NbWSe3Te (Pm)

The starting structure is that of WSe2 (P6_3/mmc), with 1/4 of the Se replaced by Te and 1/2 of the W replaced by Nb in one ordered arrangement.

The geometry is from PBE+D3(BJ) (VASP, 450 eV cutoff) under symmetry constraints.

Computing times, on virtual CPUs of a shared server
Method | k-points | One run
PBE+D3(BJ) (VASP) | 5×9×3 | 3.9 min on 2 CPUs
r2SCAN+rVV10 (VASP) | 5×9×3 | 5.7 min on 4 CPUs
One run is the wall time to compute the 12-atom cell from scratch, at fixed geometry with those k-points, plus any analysis of its bands, orbitals and charges, which differs between methods.

The density of states is a broadened average over interpolated bands, and can be 20% or more from the value at the Fermi level itself. The k-mesh alone can make changes of about 3% in the density of states, so its trend here is hardly resolved.

The crystal is monoclinic (Pm). Its primitive cell in POSCAR format:
NbWSe3Te
1.0
-5.8845 0 0.0107
0 3.3712 0
0.0238 0 -13.0655
Se Nb Te W
6 2 2 2
Direct
0.6658 0.5 0.124
0.8326 0 0.6267
0.6711 0.5 0.3791
0.8341 0 0.8846
0.1655 0 0.3746
0.3324 0.5 0.8852
0.6618 0.5 0.7553
0.1678 0 0.7569
0.1662 0 0.1083
0.3337 0.5 0.6027
0.8284 0 0.2508
0.3405 0.5 0.2519

Method | Formation energy (eV/atom) | Density of states within 0.4 eV of E_F (states/eV per atom)
PBE+D3(BJ) | −0.572 | 0.42